Relaxed structures: Y2TaNbO8

In Y2TaNbO8 at 3 GPa, every Y atom was replaced by Al or Lu. Each began in the structure of Y2TaNbO8, and the atoms and the lattice relaxed at 3 GPa within its symmetry.

Al2TaNbO8 (C222), at 3 GPa, relaxed in PBE (Quantum ESPRESSO):
{"group": "C222", "cell": {"a": 5.393, "b": 9.474, "c": 5.393}, "sites": [["Al", "4k", 0.25, 0.25, 0.7492], ["Nb", "2b", 0, 0.5, 0], ["O", "4g", 0, 0.2893, 0], ["O", "4h", 0, 0.211, 0.5], ["O", "8l", 0.2498, 0.0476, 0.7498], ["Ta", "2d", 0, 0, 0.5]]}

Lu2TaNbO8 (C222), at 3 GPa, relaxed in PBE (Quantum ESPRESSO):
{"group": "C222", "cell": {"a": 5.615, "b": 10.608, "c": 5.615}, "sites": [["Lu", "4k", 0.25, 0.25, 0.7498], ["Nb", "2b", 0, 0.5, 0], ["O", "4g", 0, 0.3149, 0], ["O", "4h", 0, 0.1856, 0.5], ["O", "8l", 0.2497, 0.028, 0.7497], ["Ta", "2d", 0, 0, 0.5]]}
